Computed properties of BAl2As2Sb (I-4m2)

BAl2As2Sb was modelled from GaAl2As2Sb (I-4m2; itself made from AlAs by substitution) by replacing Ga by B.

Method
PBEsol: plane-wave DFT (VASP), gave the structure
PBE0@PBE: hybrid DFT (GPAW), at the PBEsol geometry
PET-OMAD-S+D3(BJ): machine-learned potential, relaxed for itself

Computing times, on virtual CPUs of a shared server
Method | k-points | One run
PBEsol (VASP) | 6×6×6 | not given
r2SCAN (GPAW) | 6×6×6 | 5.4 min on 6 CPUs
PBE0@PBE (GPAW) | 3×3×3 | 64 s on 2 CPUs
PET-OMAD-S+D3(BJ) | n/a | under 1 s on 1 CPU
One run is the wall time to compute the 6-atom cell from scratch, at fixed geometry with those k-points, plus any analysis of its bands, orbitals and charges, which differs between methods.

The hardness isn't simulated, but is estimated as 0.151 times the shear modulus, by Teter's empirical rule. In tests on known covalent crystals, that was typically within 20% of the measured hardness, and at times 50% off. It leaves out the hardening of real samples by alloying, dopants and other defects.

Structure
data_BAl2As2Sb
_symmetry_space_group_name_H-M 'I-4m2'
_symmetry_Int_Tables_number 119
_cell_length_a 3.878
_cell_length_b 3.878
_cell_length_c 17.169
_cell_angle_alpha 90
_cell_angle_beta 90
_cell_angle_gamma 90
loop_
_atom_site_label
_atom_site_fract_x
_atom_site_fract_y
_atom_site_fract_z
Al1 0 0 0.3491
B1 0 0 0
As1 0 0.5 0.0645
Sb1 0.5 0 0.25

Stability
At 0 K, PBEsol finds a vibration that is very soft or unstable, though PBEsol in the program GPAW finds no imaginary vibration at the zone centre. In PBEsol it is unstable against its elements.

Properties
Property | PBEsol | PBE0@PBE | PET-OMAD-S+D3(BJ)
Band gap (eV) | 0.12 | 1.61 | n/a
Formation energy (eV/atom) | 0.082 | n/a | 0.100
Volume per atom (Å³) | 21.52 | n/a | 20.76
Bulk modulus (GPa) | 76 | n/a | 77
Vickers hardness estimate (GPa) | 6.0 | n/a | 5.6

r2SCAN in the program GPAW disagrees on the formation energy, giving −0.051 eV/atom.